Relaxed structures from a DFT study of interstitial Al in MgO (Fm-3m)

They can include metastable forms and reference structures, such as a clean host or a free molecule. Learned potentials proposed many of the starting structures, and made any amorphous part.

A periodic cell (AlMg39O39, charge +3), relaxed in r2SCAN:
79
Lattice="-6.306 4.204 6.306 -6.306 -6.306 4.204 6.306 4.204 6.306" pbc="T T T"
Mg -1.799 -0.291 1.806
O -2.086 -2.151 2.096
O 0.064 -0.018 2.087
Al -3.155 1.047 3.153
O -2.156 0.067 4.139
O -4.152 2.039 4.131
Mg -4.211 -4.223 4.204
O -4.221 -2.159 4.218
Mg -2.11 -2.15 4.205
Mg 0.059 0.01 4.202
O 0.064 2.117 4.213
Mg 2.125 2.096 4.209
Mg -4.513 -0.298 4.491
Mg -1.797 2.391 4.493
Mg -6.246 -4.218 6.303
O -4.198 -4.219 6.302
O -6.319 -2.123 6.306
O -2.123 -2.066 6.281
O -0.026 0.034 6.285
O -6.294 2.097 6.284
Mg -4.198 2.104 6.349
O 2.122 2.123 6.341
O 0.013 4.205 6.323
Mg -4.195 -2.173 6.365
Mg -6.382 0.003 6.364
O -4.222 -0.005 6.35
Mg -2.112 0.017 6.357
O -2.087 2.117 6.356
Mg 0.073 2.108 6.385
O -8.393 -2.056 8.408
O -4.189 -2.104 8.408
Mg -2.097 -2.105 8.388
Mg -6.234 -2.044 8.402
Mg -8.427 -0.001 8.406
O -6.307 -0.002 8.406
Mg -4.188 -0.002 8.405
O -2.091 -0.001 8.404
Mg -0.002 -0.001 8.405
Mg -6.234 2.041 8.409
Mg 2.109 2.047 8.425
O -4.188 2.1 8.402
Mg -2.097 2.102 8.422
O 0.023 2.119 8.44
Mg -4.181 4.206 8.398
O -2.11 4.201 8.418
Mg -0.06 4.203 8.418
O 2.158 4.26 8.475
Mg -6.379 -0.006 10.449
Mg -4.197 2.17 10.445
O -10.49 -2.126 10.47
Mg -4.199 -2.107 10.461
O -2.088 -2.119 10.453
O -8.425 0.001 10.508
O -4.221 0.002 10.46
Mg -2.111 -0.02 10.452
O -0.026 -0.036 10.526
Mg -0.077 2.017 10.514
O -6.32 2.119 10.504
O -2.125 2.064 10.53
O -4.197 4.216 10.509
Mg -2.126 4.196 10.503
O -0.066 4.19 10.524
O -2.109 6.307 10.494
Mg -0.06 6.305 10.495
Mg -8.418 -2.042 10.575
Mg -4.507 0.294 12.321
Mg -2.112 6.245 12.542
Mg -8.432 0.005 12.614
O -6.37 0.011 12.593
Mg -2.109 2.149 12.606
Mg -6.38 2.183 12.602
O -4.22 2.156 12.593
Mg -4.212 4.22 12.608
O -2.121 4.201 12.61
O -2.162 -0.07 12.673
O -6.283 2.084 14.677
Mg -4.198 2.156 14.693
O -4.219 4.204 14.712
Mg -6.233 2.093 16.732

A periodic cell (AlMg39O39, charge +1), relaxed in r2SCAN:
79
Lattice="-6.306 4.204 6.306 -6.306 -6.306 4.204 6.306 4.204 6.306" pbc="T T T"
Mg -1.906 0.008 1.915
O 0.076 0.005 2.042
O -2.092 -2.063 2.099
Al -3.654 0.536 3.659
O -1.928 0.186 4.03
O -4.018 2.262 4.025
Mg -4.202 -4.292 4.2
Mg -2.139 -2.094 4.194
Mg 0.06 0.039 4.178
Mg 2.124 2.086 4.236
O 0.079 2.179 4.176
Mg -1.906 2.293 4.185
O -4.255 -2.366 4.259
Mg -4.956 -0.748 4.945
O -6.225 -2.017 6.227
O -4.177 -4.259 6.335
Mg -6.253 -4.201 6.267
O -2.089 -2.084 6.283
Mg -2.129 0.024 6.288
O -0.007 0.03 6.277
O -6.29 2.109 6.276
Mg -4.182 2.069 6.279
O -2.08 2.116 6.26
Mg 0.033 2.126 6.312
O 2.111 2.12 6.331
Mg -4.088 -2.285 6.476
O -4.244 -0.033 6.547
Mg -6.49 0.115 6.482
O 2.288 4.383 8.241
O -4.17 -2.116 8.448
Mg -2.05 -2.092 8.395
O -8.335 -2.028 8.373
Mg -6.248 -2.036 8.421
Mg -8.439 0.031 8.448
O -2.069 0.015 8.391
Mg 0.012 -0.02 8.359
Mg -6.277 2.13 8.427
O -4.196 2.131 8.393
Mg -2.118 2.116 8.36
O 0.018 2.118 8.398
Mg -4.178 4.197 8.373
O -2.101 4.199 8.377
Mg 0.006 4.213 8.445
O -6.336 0.041 8.455
Mg -4.19 0.028 8.464
Mg 2.117 2.109 8.457
O -2.054 -2.105 10.439
Mg -0.182 1.911 10.395
O -10.48 -2.129 10.456
Mg -8.382 -2.086 10.504
O -6.283 -2.088 10.526
Mg -4.188 -2.091 10.468
O -0.024 -0.063 10.474
O -8.4 -0.004 10.519
Mg -6.326 0.015 10.505
O -4.21 0.042 10.458
Mg -2.116 -0.024 10.463
O -6.318 2.136 10.502
Mg -4.213 2.148 10.465
O -2.154 2.072 10.475
O -4.208 4.221 10.504
Mg -2.184 4.207 10.493
O -2.107 6.324 10.49
Mg 0 6.263 10.479
O -0.26 4.16 10.554
Mg -4.202 0.187 12.433
Mg -8.378 -0.029 12.599
O -6.279 0.005 12.599
O -2.036 0.062 12.558
Mg -6.311 2.135 12.584
O -4.201 2.171 12.554
Mg -2.094 2.156 12.57
Mg -4.213 4.232 12.618
O -2.156 4.242 12.646
Mg -2.125 6.331 12.584
O -6.27 2.082 14.666
Mg -4.169 2.153 14.66
O -4.208 4.202 14.701
Mg -6.253 2.082 16.742

A periodic cell (AlMg39O39, charge +2, atomic moments summing to 0.6 μB), relaxed in r2SCAN:
79
Lattice="-6.306 4.204 6.306 -6.306 -6.306 4.204 6.306 4.204 6.306" pbc="T T T"
Mg -1.915 -0.011 1.925
O -2.088 -2.064 2.091
O 0.063 0.012 2.063
Al -3.667 0.531 3.677
O -2.002 0.111 4.095
O -4.092 2.195 4.09
Mg -4.191 -4.265 4.193
O -4.191 -2.277 4.193
Mg -2.097 -2.118 4.19
Mg 0.059 0.031 4.183
Mg 2.124 2.081 4.232
O 0.067 2.164 4.166
Mg -1.912 2.29 4.203
Mg -4.999 -0.792 4.988
O -6.198 -1.992 6.193
O -4.176 -4.251 6.312
Mg -6.257 -4.203 6.271
O -2.077 -2.083 6.283
Mg -2.093 0.024 6.313
O -0.005 0.028 6.271
O -6.291 2.122 6.279
Mg -4.184 2.106 6.306
O -2.084 2.118 6.255
Mg 0.028 2.123 6.305
O 2.107 2.125 6.321
Mg -4.05 -2.302 6.492
O -4.187 0.018 6.462
Mg -6.507 0.151 6.497
O 2.213 4.31 8.322
O -4.173 -2.103 8.44
Mg -2.049 -2.088 8.406
O -8.347 -2.036 8.365
Mg -6.248 -2.039 8.417
Mg -8.44 0.028 8.442
O -6.319 0.037 8.447
Mg -4.184 0.028 8.441
O -2.069 0.016 8.396
Mg 0.016 -0.024 8.356
Mg -6.274 2.136 8.43
O -4.195 2.127 8.393
Mg -2.121 2.117 8.357
O 0.016 2.117 8.387
Mg 2.117 2.083 8.411
Mg -4.177 4.204 8.38
O -2.098 4.199 8.379
Mg -0.017 4.215 8.403
Mg -0.199 1.897 10.358
O -10.48 -2.12 10.459
Mg -8.384 -2.081 10.502
O -6.28 -2.089 10.514
Mg -4.194 -2.092 10.472
O -2.072 -2.098 10.458
O -0.014 -0.055 10.486
O -8.394 -0.002 10.511
Mg -6.317 0.015 10.5
O -4.204 0.025 10.466
Mg -2.123 -0.026 10.47
O -6.31 2.135 10.501
Mg -4.21 2.149 10.466
O -2.149 2.082 10.488
O -4.199 4.221 10.501
Mg -2.156 4.216 10.487
O -0.174 4.217 10.493
O -2.106 6.329 10.487
Mg -0.021 6.305 10.479
Mg -4.221 0.182 12.438
Mg -8.368 -0.03 12.595
O -6.272 0.008 12.597
O -2.078 0.022 12.6
Mg -6.305 2.134 12.584
O -4.195 2.16 12.572
Mg -2.099 2.153 12.575
Mg -4.211 4.228 12.607
O -2.15 4.24 12.625
Mg -2.13 6.336 12.579
O -6.27 2.09 14.674
Mg -4.176 2.154 14.671
O -4.206 4.206 14.698
Mg -6.252 2.092 16.754

A periodic cell (AlMg80O80, charge +3), relaxed in r2SCAN:
161
Lattice="-4.204 8.408 8.408 -8.408 8.408 -4.204 -4.204 -8.408 8.408" pbc="T T T"
O -4.206 4.199 -2.093
Mg -8.412 6.304 -2.092
O -6.307 6.303 -2.096
O -8.4 8.391 -2.119
O -4.198 2.101 0.009
Mg -2.102 2.095 -0.018
Mg -8.41 4.21 0.007
O -6.3 4.205 0.011
Mg -4.205 4.197 -0.008
Mg -10.502 6.299 0.002
O -8.408 6.3 -0.001
Mg -6.321 6.299 -0.007
O -10.503 8.396 -0.003
Mg -8.403 8.369 -0.004
O -4.18 0.015 2.105
Mg -2.094 -0.013 2.094
Mg -6.222 0.08 2.1
O -10.512 2.114 2.096
Mg -8.404 2.141 2.105
O -6.288 2.12 2.109
Mg -4.184 2.116 2.101
O -2.081 2.122 2.12
Mg -10.507 4.21 2.094
O -8.407 4.209 2.101
Mg -6.317 4.207 2.098
O -4.178 4.218 2.124
O -10.51 6.3 2.102
Mg -8.416 6.3 2.099
O -6.321 6.305 2.097
Mg -10.513 8.368 2.106
O -8.413 8.396 2.105
Mg -6.319 8.398 2.102
O -10.519 10.447 2.112
Mg -8.407 10.437 2.106
Mg -10.809 12.311 2.399
O -2.102 -4.198 4.204
O -4.188 -2.104 4.208
O -10.499 -0.02 4.18
O -6.308 -0.004 4.195
Mg -4.189 -0.011 4.203
Mg -2.101 2.03 4.2
Mg -10.51 2.112 4.19
O -8.413 2.115 4.211
Mg -6.313 2.111 4.203
O -4.181 2.12 4.215
O -10.506 4.205 4.189
Mg -8.401 4.21 4.188
O -6.314 4.206 4.203
Mg -4.272 4.201 4.199
Mg -10.505 6.303 4.192
O -8.419 6.304 4.209
Mg -6.345 6.312 4.198
O -4.265 6.316 4.194
O -10.517 8.389 4.221
Mg -8.414 8.394 4.211
O -6.329 8.422 4.2
O -12.603 10.513 4.199
O -8.427 10.53 4.185
O -12.591 14.7 4.177
Mg -6.226 -2.106 4.278
Mg -8.412 0.077 4.277
Mg -10.508 10.429 4.285
O -10.519 12.602 4.262
Mg -12.613 2.023 6.223
O -12.603 4.193 6.246
Mg -10.435 4.207 6.226
Mg -12.607 6.307 6.239
Mg -6.304 -4.21 6.313
O -4.209 -4.203 6.294
Mg -8.408 -2.102 6.335
O -6.302 -2.105 6.312
Mg -4.189 -2.109 6.312
Mg -10.51 -0.01 6.312
O -8.412 0.006 6.317
Mg -6.313 -0.008 6.31
O -4.211 -0.015 6.301
Mg -4.279 2.022 6.301
O -10.518 2.105 6.309
Mg -8.403 2.109 6.312
O -6.317 2.094 6.301
O -8.401 4.206 6.302
Mg -6.336 4.204 6.306
O -4.262 4.194 6.313
O -10.531 6.291 6.331
Mg -8.4 6.313 6.304
O -6.316 6.311 6.304
Mg -4.276 6.31 6.304
O -12.622 8.388 6.328
Mg -10.509 8.394 6.325
O -8.418 8.409 6.31
Mg -6.323 8.415 6.306
Mg -12.611 10.521 6.319
O -10.513 10.496 6.328
Mg -8.407 10.503 6.322
O -12.616 12.614 6.319
Mg -10.516 12.606 6.344
Mg -12.314 3.905 8.11
O -4.2 -6.32 8.384
O -6.304 -4.209 8.398
Mg -4.198 -4.211 8.368
O -8.412 -2.105 8.402
Mg -6.306 -2.102 8.378
O -4.203 -2.106 8.401
O -10.501 -0.015 8.413
Mg -8.4 -0.008 8.403
O -6.301 0.006 8.397
Mg -4.203 -0.011 8.401
O -12.602 2.041 8.399
Mg -10.435 2.023 8.412
O -8.396 2.095 8.412
Mg -6.31 2.109 8.401
O -10.452 4.194 8.401
Mg -8.377 4.204 8.407
O -6.312 4.206 8.411
Mg -10.437 6.309 8.407
O -8.397 6.311 8.408
Mg -6.313 6.313 8.409
O -10.528 8.388 8.427
Mg -8.391 8.415 8.407
O -6.296 8.409 8.402
Mg -4.205 8.394 8.388
Mg -12.607 8.481 8.408
O -12.608 10.522 8.413
Mg -10.502 10.523 8.415
Mg -4.279 4.208 8.486
O -14.655 4.259 8.47
O -12.67 6.246 8.469
Al -13.664 5.254 9.459
Mg -6.305 -4.208 10.439
Mg -8.486 -2.106 10.436
Mg -6.301 0.079 10.436
O -14.658 6.249 10.445
O -6.312 -2.093 10.455
O -8.404 -0.003 10.519
O -10.532 2.122 10.499
Mg -8.401 2.112 10.51
O -6.301 2.117 10.502
Mg -10.441 4.202 10.515
O -8.399 4.207 10.511
Mg -6.312 4.211 10.525
O -12.67 4.264 10.451
O -10.447 6.317 10.518
Mg -8.368 6.312 10.515
O -6.294 6.305 10.504
Mg -14.719 8.481 10.509
O -12.603 8.469 10.518
Mg -12.31 6.605 10.803
Mg -6.606 -1.8 12.318
Mg -8.491 0.082 12.613
O -6.315 0.063 12.601
Mg -10.529 2.116 12.611
O -8.424 2.121 12.604
Mg -6.309 2.143 12.608
O -10.535 4.218 12.59
Mg -8.396 4.207 12.616
Mg -12.612 4.201 12.681
Mg -14.719 6.308 12.678
O -12.605 6.316 12.666
O -8.39 -0.019 14.693
O -10.515 2.101 14.703
Mg -8.415 2.116 14.706

A periodic cell (AlMg80O80, charge +1), relaxed in r2SCAN:
161
Lattice="-4.204 8.408 8.408 -8.408 8.408 -4.204 -4.204 -8.408 8.408" pbc="T T T"
O -4.196 4.199 -2.078
Mg -8.403 6.334 -2.058
O -6.312 6.313 -2.077
O -8.403 8.412 -2.099
O -4.179 2.113 0.021
Mg -2.084 2.105 0.003
Mg -8.414 4.211 0.029
O -6.293 4.209 0.032
Mg -4.185 4.211 0.015
Mg -10.505 6.299 0.002
O -8.404 6.308 0.018
Mg -6.301 6.318 0.017
O -10.503 8.389 -0.003
Mg -8.403 8.405 0.012
Mg -10.497 10.496 0.049
O -4.174 0.023 2.109
Mg -2.087 0.011 2.11
Mg -6.249 0.05 2.107
O -10.507 2.115 2.093
Mg -8.395 2.125 2.1
O -6.277 2.122 2.111
Mg -4.169 2.126 2.116
O -2.08 2.124 2.124
Mg -10.51 4.202 2.1
O -8.401 4.206 2.101
Mg -6.286 4.213 2.113
O -4.169 4.219 2.126
O -10.507 6.282 2.105
Mg -8.39 6.297 2.106
O -6.29 6.308 2.11
Mg -10.509 8.304 2.111
O -8.394 8.388 2.11
Mg -8.447 10.493 2.1
O -10.569 10.236 2.172
Mg -11.26 11.86 2.855
O -12.551 10.573 4.143
O -2.115 -4.201 4.219
Mg -6.293 -2.108 4.209
O -4.198 -2.114 4.203
O -10.506 -0.017 4.186
Mg -8.415 0.015 4.206
O -6.302 0.002 4.202
Mg -4.19 -0.037 4.185
O -12.605 2.096 4.192
Mg -10.511 2.1 4.194
O -8.419 2.105 4.199
Mg -6.338 2.11 4.184
O -4.189 2.111 4.217
Mg -12.596 4.2 4.181
O -10.495 4.199 4.185
Mg -8.404 4.205 4.186
O -6.315 4.205 4.195
Mg -10.496 6.282 4.208
O -8.395 6.296 4.203
Mg -6.299 6.305 4.205
O -4.175 6.31 4.207
Mg -8.374 8.372 4.203
O -6.297 8.412 4.203
O -8.412 10.516 4.201
O -12.606 14.713 4.201
Mg -4.209 4.215 4.251
O -10.496 8.337 4.255
Mg -10.415 10.309 4.407
O -10.572 12.555 4.477
Mg -4.403 1.898 6.219
O -12.555 4.209 6.241
Mg -6.315 -4.208 6.304
O -4.212 -4.208 6.301
Mg -8.423 -2.115 6.313
O -6.325 -2.119 6.299
Mg -4.215 -2.128 6.302
Mg -6.361 -0.051 6.298
O -4.255 -0.074 6.298
Mg -10.514 -0.008 6.305
O -8.428 -0.02 6.3
Mg -12.605 2.092 6.287
O -10.511 2.094 6.299
Mg -8.432 2.083 6.302
O -6.377 2.052 6.296
Mg -10.463 4.2 6.258
O -8.411 4.2 6.295
Mg -6.399 4.203 6.305
Mg -12.583 6.33 6.265
O -10.488 6.298 6.305
Mg -8.398 6.317 6.301
O -6.316 6.323 6.306
Mg -4.215 6.27 6.3
O -12.599 8.438 6.281
O -8.395 8.418 6.307
Mg -6.294 8.411 6.304
Mg -12.605 10.524 6.331
Mg -8.375 10.516 6.348
O -4.471 4.149 6.372
Mg -10.491 8.366 6.355
O -10.495 10.465 6.382
O -12.661 12.624 6.382
Mg -10.512 12.608 6.412
Mg -12.431 4.209 8.229
O -14.536 4.384 8.247
O -6.291 -4.2 8.402
O -8.405 -2.098 8.409
Mg -6.303 -2.093 8.389
O -4.196 -2.107 8.394
O -10.512 0.006 8.414
Mg -8.416 0 8.406
O -6.298 0.022 8.387
Mg -4.198 -0.024 8.398
O -12.612 2.124 8.414
Mg -10.497 2.09 8.411
O -8.416 2.098 8.409
Mg -6.337 2.111 8.399
O -10.449 4.208 8.366
Mg -8.413 4.209 8.41
Mg -10.467 6.327 8.396
O -8.399 6.324 8.406
Mg -6.334 6.341 8.405
O -12.562 6.361 8.361
O -10.482 8.418 8.424
Mg -8.385 8.425 8.416
O -6.29 8.419 8.411
Mg -12.582 8.455 8.388
O -12.601 10.528 8.414
Mg -10.488 10.513 8.438
O -6.375 4.216 8.457
Mg -4.403 4.3 8.611
Al -14.18 4.741 9.975
O -12.454 4.379 10.344
O -14.543 6.469 10.341
O -6.291 -2.043 10.443
Mg -6.272 -4.179 10.453
Mg -8.408 -2.093 10.495
Mg -10.51 0.005 10.511
O -8.408 0.012 10.507
Mg -6.302 0.056 10.459
O -10.53 2.118 10.507
Mg -8.417 2.106 10.509
O -6.298 2.124 10.488
Mg -10.459 4.224 10.498
O -8.417 4.211 10.522
Mg -8.387 6.325 10.511
O -6.3 6.312 10.51
O -10.443 6.356 10.509
Mg -12.431 6.49 10.506
Mg -14.692 8.471 10.488
O -12.56 8.477 10.504
Mg -6.356 4.212 10.561
Mg -6.296 -1.914 12.43
Mg -8.415 0.024 12.608
O -6.295 0.073 12.561
Mg -10.515 2.112 12.603
O -8.414 2.112 12.607
Mg -6.306 2.126 12.602
Mg -12.656 4.211 12.629
O -10.534 4.209 12.6
Mg -8.42 4.203 12.621
Mg -14.709 6.267 12.628
O -12.617 6.304 12.59
Mg -16.802 8.406 12.601
O -8.388 -0.012 14.704
O -10.502 2.102 14.71
Mg -8.409 2.104 14.708

A periodic cell (AlMg80O80, charge +2, atomic moments summing to 0.6 μB), relaxed in r2SCAN:
161
Lattice="-4.204 8.408 8.408 -8.408 8.408 -4.204 -4.204 -8.408 8.408" pbc="T T T"
O -4.196 4.199 -2.082
Mg -8.408 6.341 -2.053
O -6.311 6.313 -2.082
O -8.406 8.411 -2.101
O -4.189 2.106 0.017
Mg -2.088 2.103 0.002
Mg -8.413 4.21 0.025
O -6.296 4.208 0.021
Mg -4.191 4.208 0.011
Mg -10.507 6.297 0.002
O -8.406 6.307 0.013
Mg -6.302 6.315 0.013
Mg -8.4 8.398 0.006
Mg -10.499 10.463 0.006
Mg -6.261 0.042 2.102
O -4.186 0.011 2.102
Mg -2.093 0.001 2.101
O -10.511 2.11 2.094
Mg -8.406 2.121 2.097
O -6.29 2.114 2.105
Mg -4.183 2.115 2.103
O -2.087 2.118 2.121
Mg -10.513 4.202 2.099
O -8.406 4.205 2.1
Mg -6.301 4.211 2.102
O -4.177 4.215 2.121
O -10.51 6.289 2.101
Mg -8.398 6.295 2.103
O -6.294 6.306 2.106
Mg -10.504 8.329 2.1
O -8.396 8.388 2.107
O -10.512 10.317 2.108
Mg -8.412 10.463 2.098
Mg -11.313 11.807 2.906
O -12.514 10.607 4.105
O -2.113 -4.204 4.214
Mg -6.29 -2.108 4.213
O -4.202 -2.115 4.199
O -10.508 -0.017 4.187
Mg -8.416 0.019 4.212
O -6.304 0.001 4.199
Mg -4.195 -0.048 4.17
O -2.098 -0.02 4.196
Mg -10.513 2.102 4.194
O -8.421 2.103 4.197
Mg -6.351 2.108 4.17
O -4.195 2.106 4.203
O -10.504 4.199 4.19
Mg -8.41 4.204 4.187
O -6.318 4.204 4.192
Mg -4.242 4.213 4.207
Mg -10.502 6.28 4.201
O -8.402 6.295 4.205
Mg -6.308 6.306 4.197
O -4.178 6.31 4.202
O -10.5 8.346 4.237
Mg -8.369 8.361 4.203
O -6.299 8.409 4.202
O -8.405 10.512 4.203
O -12.608 14.719 4.199
Mg -10.378 10.292 4.421
O -10.513 12.61 4.396
Mg -4.418 1.884 6.175
Mg -6.307 -4.209 6.31
O -4.212 -4.209 6.3
Mg -8.418 -2.111 6.32
O -6.32 -2.116 6.299
Mg -4.209 -2.129 6.3
Mg -6.361 -0.053 6.298
O -4.237 -0.063 6.292
Mg -10.513 -0.001 6.31
O -8.424 -0.015 6.3
Mg -12.605 2.085 6.282
O -10.513 2.097 6.3
Mg -8.431 2.091 6.3
O -6.366 2.07 6.292
O -12.584 4.206 6.26
Mg -10.47 4.198 6.26
O -8.412 4.201 6.297
Mg -6.377 4.209 6.297
O -4.39 4.205 6.309
Mg -12.595 6.317 6.267
O -10.507 6.294 6.312
Mg -8.406 6.31 6.302
O -6.32 6.32 6.304
Mg -4.246 6.307 6.296
O -12.604 8.43 6.283
O -8.406 8.414 6.305
Mg -6.302 8.413 6.304
Mg -12.605 10.523 6.338
Mg -10.499 8.359 6.356
O -10.499 10.478 6.369
Mg -8.368 10.511 6.356
O -12.643 12.623 6.367
Mg -10.507 12.614 6.386
Mg -12.442 4.18 8.234
O -14.611 4.306 8.333
O -4.2 -6.312 8.399
O -6.297 -4.204 8.403
Mg -4.194 -4.21 8.387
O -8.403 -2.097 8.409
Mg -6.304 -2.1 8.39
O -4.202 -2.108 8.396
O -10.511 0.005 8.413
Mg -8.415 0 8.405
O -6.287 0.025 8.387
Mg -4.197 -0.035 8.393
O -12.612 2.122 8.411
Mg -10.493 2.084 8.406
O -8.415 2.099 8.407
Mg -6.343 2.111 8.393
O -10.47 4.207 8.387
Mg -8.416 4.206 8.406
O -6.364 4.215 8.436
O -12.614 6.31 8.407
Mg -10.477 6.315 8.401
O -8.408 6.317 8.406
Mg -6.346 6.348 8.405
Mg -12.594 8.449 8.395
O -10.504 8.405 8.421
Mg -8.396 8.418 8.414
O -6.298 8.417 8.408
O -12.607 10.521 8.412
Mg -10.497 10.514 8.435
Mg -4.418 4.338 8.623
Al -14.197 4.726 9.989
O -12.542 4.305 10.409
O -14.614 6.383 10.406
Mg -6.287 -4.193 10.456
Mg -8.416 -2.093 10.488
O -6.293 -2.068 10.461
Mg -10.506 -0.003 10.508
O -8.403 0.01 10.504
Mg -6.305 0.051 10.46
O -10.53 2.115 10.505
Mg -8.417 2.104 10.507
O -6.288 2.121 10.481
Mg -10.464 4.21 10.506
O -8.415 4.206 10.516
O -10.466 6.329 10.507
Mg -8.394 6.313 10.508
O -6.301 6.305 10.505
Mg -12.441 6.481 10.531
Mg -14.706 8.465 10.498
O -12.587 8.455 10.503
Mg -6.357 4.21 10.562
Mg -6.325 -1.924 12.436
Mg -8.421 0.027 12.604
O -6.296 0.052 12.58
Mg -10.508 2.106 12.607
O -8.411 2.109 12.604
Mg -6.307 2.122 12.607
O -10.532 4.206 12.599
Mg -8.417 4.201 12.62
O -12.616 6.304 12.59
Mg -16.81 8.412 12.604
Mg -12.618 4.209 12.657
Mg -14.709 6.303 12.656
O -8.391 -0.014 14.703
O -10.503 2.1 14.71
Mg -8.408 2.105 14.709

A periodic cell (AlMg39O39, charge +2, atomic moments summing to 0.6 μB), relaxed in r2SCAN:
79
Lattice="-6.306 4.204 6.306 -6.306 -6.306 4.204 6.306 4.204 6.306" pbc="T T T"
O -2.081 -2.134 2.119
Mg -2.099 0.002 2.104
O -0.003 0.031 2.084
Mg -4.262 -4.23 4.209
O -4.193 -2.128 4.207
Mg -2.086 -2.102 4.204
Mg -4.15 -0.017 4.227
O -2.088 -0.015 4.195
Mg 0.012 0.041 4.195
O -4.199 2.087 4.196
Mg -2.099 2.054 4.171
O -0.013 2.104 4.234
Mg 2.051 2.111 4.276
Mg -2.339 3.951 6.163
Mg -6.322 -4.207 6.325
O -4.268 -4.203 6.343
O -6.311 -2.122 6.319
Mg -4.243 -2.097 6.295
O -2.104 -2.114 6.311
Mg -6.309 -0.023 6.282
O -4.179 -0.027 6.277
Mg -2.063 -0.036 6.276
O 0.025 -0.018 6.3
Mg -4.251 2.033 6.294
O -2.134 2.02 6.316
Mg -0.001 2.025 6.329
O -6.316 2.098 6.284
O 2.095 2.095 6.339
O -4.269 4.15 6.312
Mg 2.132 4.199 6.324
O 4.215 4.187 6.323
O -0.055 4.054 6.383
Mg -4.05 -0.056 8.278
O -6.266 0.014 8.263
Mg -6.342 2.234 8.279
O -1.94 4.347 8.257
O -8.412 -2.125 8.41
Mg -6.306 -2.109 8.406
O -4.204 -2.104 8.428
Mg -8.393 -0.027 8.397
O -2.048 -0.027 8.387
Mg 0.023 -0.036 8.402
Mg -2.067 2.043 8.402
O 0.019 2.02 8.441
Mg 2.148 2.037 8.421
O -4.197 2.086 8.435
Mg -4.241 4.222 8.4
O 2.122 4.184 8.418
Mg -2.075 -2.095 8.456
Mg 0.164 3.951 8.638
Mg -5.751 0.528 9.985
Mg -0.017 -2.098 10.487
O -4.025 0.02 10.483
Mg -2.04 -0.009 10.514
O 0.003 -0.021 10.514
Mg -4.044 2.248 10.539
O -2.046 2.15 10.481
O -6.262 2.257 10.477
O -4.141 4.25 10.482
O -8.543 -0.082 10.576
Mg 0.017 2.039 10.562
Mg -2.057 4.237 10.556
O 0.025 4.174 10.565
O -2.123 6.311 10.575
Mg 0.008 6.301 10.56
Al -7.094 -0.803 11.3
Mg -4.172 -0.011 12.602
O -2.091 0 12.612
Mg -6.301 2.107 12.592
O -4.203 2.084 12.585
Mg -2.084 2.092 12.624
Mg -4.191 4.202 12.629
O -2.108 4.188 12.62
Mg -2.118 6.294 12.631
O -6.359 -0.07 12.739
Mg -8.646 0.132 12.85
O -6.304 2.082 14.692
Mg -4.237 2.08 14.671
O -4.185 4.163 14.724

A periodic cell (AlMg39O39, charge +3), relaxed in HSE06:
79
Lattice="-6.306 4.204 6.306 -6.306 -6.306 4.204 6.306 4.204 6.306" pbc="T T T"
Mg -1.806 -0.282 1.813
O -2.086 -2.15 2.093
O 0.062 -0.015 2.087
Al -3.156 1.048 3.152
O -2.156 0.063 4.144
O -4.155 2.042 4.137
Mg -4.213 -4.224 4.203
O -4.217 -2.159 4.217
Mg -2.106 -2.148 4.203
Mg 0.055 0.01 4.201
O 0.062 2.117 4.213
Mg 2.123 2.096 4.208
Mg -4.506 -0.291 4.484
Mg -1.806 2.382 4.487
Mg -6.25 -4.215 6.303
O -4.199 -4.218 6.302
O -6.32 -2.119 6.304
O -2.123 -2.068 6.28
O -0.024 0.03 6.287
O -6.296 2.101 6.288
Mg -4.201 2.103 6.348
O 2.12 2.124 6.338
O 0.01 4.203 6.318
Mg -4.195 -2.171 6.363
Mg -6.377 0.006 6.36
O -4.22 -0.007 6.351
Mg -2.11 0.016 6.356
O -2.09 2.116 6.357
Mg 0.07 2.105 6.384
O -8.391 -2.056 8.412
O -4.187 -2.102 8.408
Mg -2.094 -2.107 8.387
Mg -6.234 -2.046 8.398
Mg -8.425 -0.001 8.405
O -6.306 0 8.405
Mg -4.188 -0.001 8.406
O -2.091 -0.001 8.406
Mg 0 -0.003 8.405
Mg -6.236 2.045 8.412
Mg 2.109 2.048 8.423
O -4.188 2.101 8.403
Mg -2.095 2.103 8.423
O 0.023 2.115 8.437
Mg -4.183 4.208 8.398
O -2.11 4.202 8.419
Mg -0.059 4.201 8.415
O 2.154 4.257 8.472
Mg -4.193 2.169 10.448
O -10.492 -2.126 10.471
Mg -4.201 -2.105 10.463
O -2.09 -2.12 10.453
O -8.426 0.001 10.506
Mg -6.378 -0.007 10.451
O -4.222 0.004 10.461
Mg -2.113 -0.021 10.456
O -0.027 -0.032 10.524
Mg -0.072 2.02 10.512
O -6.316 2.118 10.507
O -2.121 2.064 10.531
O -4.199 4.216 10.507
Mg -2.126 4.195 10.503
O -0.066 4.19 10.522
O -2.11 6.304 10.492
Mg -0.059 6.305 10.497
Mg -8.42 -2.044 10.576
Mg -4.5 0.287 12.33
Mg -2.113 6.244 12.54
Mg -8.431 0.006 12.612
O -6.369 0.009 12.594
Mg -2.109 2.145 12.608
Mg -6.379 2.18 12.605
O -4.22 2.157 12.595
Mg -4.211 4.221 12.607
O -2.118 4.199 12.61
O -2.158 -0.067 12.67
O -6.281 2.083 14.68
Mg -4.196 2.153 14.694
O -4.215 4.202 14.711
Mg -6.236 2.097 16.734
